Relaxed structures: MgRuIn2

Films of MgRuIn2 were cut with (010) or (110) faces. Each has the bulk's composition, and bare surfaces. Indices refer to the conventional cell of the ordered crystal (Cmcm). The in-plane lattice was held at the bulk's, and all atoms relaxed.

The (010) surface of MgRuIn2 (Cmcm), 10.5 Å film, relaxed in r2SCAN:
16
Lattice="8.6846 0 0 0 3.4485 0 0 0 22.4688" pbc="T T F"
Mg 6.513 0 6.747
In 0.45 1.724 7.415
In 3.892 1.724 7.415
Ru 2.171 0 8.555
Ru 6.513 1.724 8.677
In 4.726 0 9.821
In 8.301 0 9.821
Mg 2.171 1.724 10.711
Mg 6.513 1.724 11.758
In 0.384 0 12.648
In 3.958 0 12.648
Ru 2.171 1.724 13.792
Ru 6.513 0 13.914
In 4.793 1.724 15.054
In 8.234 1.724 15.054
Mg 2.171 0 15.722

The (010) surface of MgRuIn2 (Cmcm), 10.5 Å film, relaxed in PBEsol:
16
Lattice="8.6152 0 0 0 3.4095 0 0 0 22.4688" pbc="T T F"
Mg 6.461 0 6.726
In 0.44 1.705 7.398
In 3.868 1.705 7.398
Ru 2.154 0 8.562
Ru 6.461 1.705 8.683
In 4.674 0 9.821
In 8.249 0 9.821
Mg 2.154 1.705 10.729
Mg 6.461 1.705 11.74
In 0.366 0 12.648
In 3.942 0 12.648
Ru 2.154 1.705 13.785
Ru 6.461 0 13.907
In 4.747 1.705 15.071
In 8.175 1.705 15.071
Mg 2.154 0 15.743

The (110) surface of MgRuIn2 (Cmcm), 9.7 Å film, relaxed in r2SCAN:
24
Lattice="8.6846 0 0 0 5.5137 0 0 0 22.4" pbc="T T F"
Mg 6.513 0.136 6.741
In 4.69 3.323 7.324
In 8.337 3.323 7.324
In 0.388 0.519 8.15
In 3.954 0.519 8.15
Ru 2.171 2.517 8.063
Ru 6.513 1.859 8.712
Mg 6.513 4.907 9.771
Mg 2.171 4.261 9.881
Ru 2.171 1.396 10.221
In 4.651 2.512 10.55
In 8.376 2.512 10.55
In 0.309 5.366 11.85
In 4.033 5.366 11.85
Ru 6.513 0.969 12.179
Mg 6.513 3.618 12.519
Mg 2.171 2.971 12.629
Ru 2.171 0.506 13.688
In 4.731 1.846 14.25
In 8.296 1.846 14.25
Ru 6.513 5.362 14.337
In 0.348 4.556 15.076
In 3.995 4.556 15.076
Mg 2.171 2.229 15.659

The (110) surface of MgRuIn2 (Cmcm), 9.7 Å film, relaxed in PBEsol:
24
Lattice="8.6152 0 0 0 5.5144 0 0 0 22.4" pbc="T T F"
Mg 6.461 0.152 6.744
In 4.641 3.325 7.376
In 8.282 3.325 7.376
Ru 2.154 2.458 8.085
In 0.347 0.513 8.239
In 3.961 0.513 8.239
Ru 6.461 1.856 8.748
Mg 6.461 4.875 9.762
Mg 2.154 4.243 9.852
Ru 2.154 1.374 10.274
In 4.606 2.524 10.581
In 8.317 2.524 10.581
In 0.299 5.355 11.819
In 4.009 5.355 11.819
Ru 6.461 0.991 12.126
Mg 6.461 3.637 12.548
Mg 2.154 3.005 12.638
Ru 2.154 0.509 13.652
In 4.655 1.853 14.161
In 8.268 1.853 14.161
Ru 6.461 5.422 14.315
In 0.333 4.554 15.024
In 3.974 4.554 15.024
Mg 2.154 2.213 15.656
